Relaxed structures from a DFT study of interstitial Ar in Y2O3 (Ia-3)

They can include metastable forms and reference structures, such as a clean host or a free molecule. Learned potentials proposed many of the starting structures, and made any amorphous part.

A periodic cell (ArO48Y32, charge +1, net moment 1 μB), relaxed in HSE06:
81
Lattice="0 0 -10.6087 0 10.6087 0 10.6087 0 0" pbc="T T T"
Y 7.933 2.321 -10.594
Y 10.6 5.334 -10.59
Y 2.651 8.287 -10.581
O 3.946 1.457 -9.675
O 6.789 3.936 -9.563
O 1.487 6.679 -9.565
O 9.064 9.194 -9.541
Ar 1.399 1.38 -9.405
O 9.437 1.471 -9.211
O 0.995 3.935 -9.196
O 3.925 4.305 -9.151
O 6.344 6.8 -9.221
O 4.256 9.133 -9.203
O 6.673 1.035 -9.108
O 9.209 6.344 -9.117
O 1.352 9.434 -9.096
Y 5.312 2.649 -8.327
Y 10.597 7.92 -8.262
Y 2.285 5.309 -7.956
Y 7.601 5.303 -7.952
Y 8.279 0.02 -7.93
Y 3.047 10.53 -7.89
Y 5.318 7.941 -7.599
Y 10.547 2.696 -7.546
O 9.209 4.274 -6.771
O 3.93 6.344 -6.795
O 6.682 9.55 -6.787
O 1.386 1.013 -6.679
O 4.247 1.464 -6.72
O 6.338 3.816 -6.681
O 1.038 6.77 -6.676
O 9.561 9.132 -6.66
O 9.12 1.395 -6.314
O 1.465 3.9 -6.333
O 6.796 6.682 -6.345
O 3.832 9.212 -6.325
Y 5.339 0.004 -5.315
Y 2.676 2.299 -5.305
Y 7.929 3.015 -5.299
Y 0 5.307 -5.294
Y 5.306 5.304 -5.31
Y 2.657 7.58 -5.323
Y 7.95 8.298 -5.298
Y 10.585 10.587 -5.291
O 6.795 1.388 -4.267
O 3.822 3.923 -4.272
O 9.12 6.681 -4.262
O 1.481 9.194 -4.298
O 3.951 1.026 -3.851
O 9.554 3.819 -3.923
O 4.262 6.806 -3.929
O 6.349 9.129 -3.926
O 1.088 1.493 -3.802
O 6.684 4.264 -3.813
O 1.382 6.345 -3.823
O 9.226 9.555 -3.793
Y 5.313 2.652 -3.011
Y 10.599 7.935 -3.018
Y 2.405 10.473 -2.752
Y 7.597 0.003 -2.666
Y 3.017 5.333 -2.685
Y 8.284 5.329 -2.658
Y 10.538 2.737 -2.311
Y 5.319 7.958 -2.308
O 9.248 1.045 -1.49
O 1.389 4.283 -1.491
O 6.686 6.359 -1.493
O 3.939 9.536 -1.483
O 1.636 1.45 -1.364
O 6.361 1.49 -1.395
O 4.32 3.884 -1.421
O 9.553 6.826 -1.383
O 1.045 9.128 -1.392
O 9.101 3.946 -1.052
O 6.828 9.228 -1.059
O 3.818 6.688 -1.048
Y 2.784 3.181 -0.068
Y 10.393 10.395 -0.082
Y 5.324 0.007 0
Y 5.335 5.347 -0.004
Y 7.932 7.583 0

A periodic cell (ArO48Y32), relaxed in HSE06:
81
Lattice="0 0 -10.6087 0 10.6087 0 10.6087 0 0" pbc="T T T"
Y 5.318 10.601 -10.602
O 3.816 1.374 -9.567
O 6.761 3.887 -9.606
O 1.508 6.705 -9.59
O 9.16 9.205 -9.571
O 9.203 6.264 -9.261
O 9.574 1.478 -9.238
O 1.063 3.813 -9.233
O 6.35 6.759 -9.204
O 4.278 9.119 -9.229
O 1.423 9.604 -9.159
O 6.691 1.032 -9.12
O 3.93 4.251 -9.125
Y 0.108 8.028 -8.397
Y 5.291 2.625 -8.321
Y 3.017 0.002 -7.952
Y 7.522 5.199 -8.03
Y 2.318 5.318 -7.961
Y 8.338 0.005 -7.939
Y 0.002 2.642 -7.623
Y 5.302 7.939 -7.58
O 1.404 1.053 -6.793
O 9.211 4.15 -6.817
O 3.926 6.333 -6.797
Ar 9.167 6.753 -6.751
O 6.714 9.569 -6.759
O 4.266 1.491 -6.688
O 6.33 3.802 -6.705
O 1.162 6.816 -6.708
O 9.659 9.262 -6.72
O 9.122 1.383 -6.333
O 1.501 3.924 -6.34
O 6.657 6.717 -6.263
O 3.829 9.238 -6.346
Y 0.011 0.02 -5.307
Y 5.299 0.025 -5.305
Y 2.662 2.301 -5.298
Y 7.959 2.993 -5.319
Y 5.289 5.307 -5.299
Y 2.669 7.622 -5.307
Y 0.089 5.221 -5.222
Y 7.887 8.395 -5.199
O 6.793 1.381 -4.253
O 3.8 3.915 -4.242
O 1.496 9.233 -4.247
O 9.1 6.707 -4.148
O 1.068 1.509 -3.915
O 9.58 3.809 -3.925
O 4.258 6.792 -3.905
O 6.314 9.159 -3.888
O 3.932 1.045 -3.817
O 6.685 4.247 -3.814
O 1.385 6.339 -3.809
O 9.211 9.589 -3.802
Y 5.306 2.655 -2.996
Y 10.599 7.96 -2.994
Y 2.315 0.003 -2.656
Y 7.597 0.021 -2.624
Y 3.009 5.296 -2.648
Y 8.295 5.306 -2.642
Y 0.012 2.648 -2.301
Y 5.308 7.952 -2.293
O 9.232 1.044 -1.491
O 1.395 4.242 -1.51
O 6.681 6.345 -1.479
O 3.936 9.566 -1.495
O 6.352 1.496 -1.373
O 4.266 3.817 -1.378
O 9.585 6.796 -1.384
O 1.058 9.124 -1.382
O 9.126 3.905 -1.053
O 1.494 1.378 -1.046
O 3.819 6.687 -1.045
O 6.801 9.228 -1.033
Y 0.007 0.01 -0.026
Y 7.968 2.293 -0.002
Y 2.654 2.997 -0.004
Y 0.003 5.297 -0.02
Y 5.284 5.304 -0.009
Y 7.98 7.58 -0.005
Y 2.686 8.32 -0.02

A periodic cell (ArO48Y32, charge +1, net moment 1 μB), relaxed in DD-RSH-CAM:
81
Lattice="0 0 -10.6087 0 10.6087 0 10.6087 0 0" pbc="T T T"
Y 0.009 0.03 -10.606
Y 5.307 0.015 -10.593
Y 2.627 2.975 -10.593
O 3.809 1.371 -9.569
O 6.791 3.954 -9.568
O 1.387 6.69 -9.597
O 9.158 9.25 -9.581
O 9.572 1.487 -9.219
O 1.023 3.815 -9.206
Ar 4.103 6.705 -9.222
O 6.587 6.992 -9.163
O 1.416 9.551 -9.152
O 6.707 1.063 -9.126
O 3.91 4.13 -9.147
O 9.129 6.391 -9.14
O 4.368 9.257 -9.135
Y 5.295 2.631 -8.294
Y 10.602 7.957 -8.318
Y 3.019 0.013 -7.962
Y 8.321 0.014 -7.956
Y 2.241 5.24 -7.908
Y 7.644 5.243 -7.891
Y 10.605 2.623 -7.592
Y 5.34 8.108 -7.397
O 1.38 1.041 -6.787
O 9.226 4.25 -6.787
O 4.255 1.486 -6.676
O 6.368 3.813 -6.678
O 3.887 6.309 -6.662
O 1.03 6.756 -6.709
O 9.567 9.13 -6.691
O 6.722 9.625 -6.72
O 6.797 6.706 -6.361
O 9.126 1.384 -6.345
O 1.462 3.901 -6.336
O 3.837 9.236 -6.29
Y 5.308 0.038 -5.257
Y 2.646 2.294 -5.302
Y 7.957 2.987 -5.289
Y 5.292 5.299 -5.281
Y 10.601 5.301 -5.297
Y 2.646 7.582 -5.29
Y 7.987 8.324 -5.276
Y 0.008 10.607 -5.308
O 3.824 3.904 -4.268
O 9.129 6.686 -4.267
O 1.479 9.224 -4.258
O 6.794 1.387 -4.247
O 1.045 1.483 -3.923
O 9.561 3.817 -3.926
O 4.263 6.786 -3.927
O 6.352 9.13 -3.917
O 3.916 1.045 -3.812
O 6.692 4.246 -3.791
O 1.373 6.347 -3.838
O 9.228 9.563 -3.814
Y 5.307 2.627 -3.027
Y 0.01 7.962 -3.03
Y 2.293 0.011 -2.668
Y 2.964 5.29 -2.689
Y 8.323 5.29 -2.674
Y 7.61 0.009 -2.647
Y 10.605 2.646 -2.308
Y 5.283 7.949 -2.315
O 9.228 1.046 -1.475
O 1.366 4.247 -1.475
O 6.702 6.342 -1.459
O 3.899 9.551 -1.466
O 6.365 1.513 -1.383
O 4.238 3.758 -1.424
O 9.598 6.78 -1.419
O 1.023 9.136 -1.401
O 3.802 6.652 -1.176
O 1.477 1.377 -1.059
O 9.107 3.917 -1.062
O 6.791 9.232 -1.07
Y 5.37 5.076 -0.222
Y 8.075 7.691 -0.128
Y 2.577 8.355 -0.076
Y 7.972 2.291 -0.002
Y 10.596 5.284 -0.004
